Relaxed structures: AgGaS2

Films of AgGaS2 with (110) faces were cut to different thicknesses. Each has the bulk's composition, and bare surfaces. The in-plane lattice was held at the bulk's, and all atoms relaxed.

The (110) surface of AgGaS2 (I-42d), 4.1 Å film, relaxed in r2SCAN (VASP):
8
Lattice="6.6008 0.0527 0 -1.6445 6.3929 0 0 0 15.335" pbc="T T F"
S 3.719 2.211 6.091
S -0.441 5.638 6.828
Ga 3.11 0.409 7.19
Ag 5.587 3.049 7.425
Ag 2.286 3.022 7.91
Ga 6.41 0.435 8.145
S 2.859 5.664 8.507
S 0.418 2.184 9.244

The (110) surface of AgGaS2 (I-42d), 6.1 Å film, relaxed in r2SCAN (VASP):
12
Lattice="6.6008 0.0527 0 -1.6445 6.3929 0 0 0 17.3756" pbc="T T F"
S 3.462 2.292 6.257
S -0.495 5.763 6.771
Ga 3.147 0.344 7.135
Ag 5.522 3.345 7.093
S 2.886 5.545 8.448
Ag 2.945 2.863 8.688
Ga -1.593 6.353 8.688
S 0.338 2.233 8.928
Ga 5.432 3.316 10.24
Ag 3.141 0.25 10.283
S -0.74 5.443 10.604
S 3.631 2.511 11.119

The (110) surface of AgGaS2 (I-42d), 8.2 Å film, relaxed in r2SCAN (VASP):
16
Lattice="6.6008 0.0527 0 -1.6445 6.3929 0 0 0 19.4162" pbc="T T F"
S 3.524 2.2 6.129
S -0.512 5.772 6.77
Ag 5.459 3.373 7.082
Ga 3.124 0.364 7.199
Ag 2.673 3.018 8.347
S 2.811 5.638 8.64
Ga -1.609 6.353 8.67
S 0.233 2.234 8.896
S -0.59 5.431 10.52
Ga -0.787 3.157 10.746
S 3.634 2.442 10.776
Ag 1.851 6.214 11.069
Ga 2.301 3.561 12.217
Ag 6.281 0.176 12.335
S 0.31 2.576 12.647
S 2.702 5.396 13.287
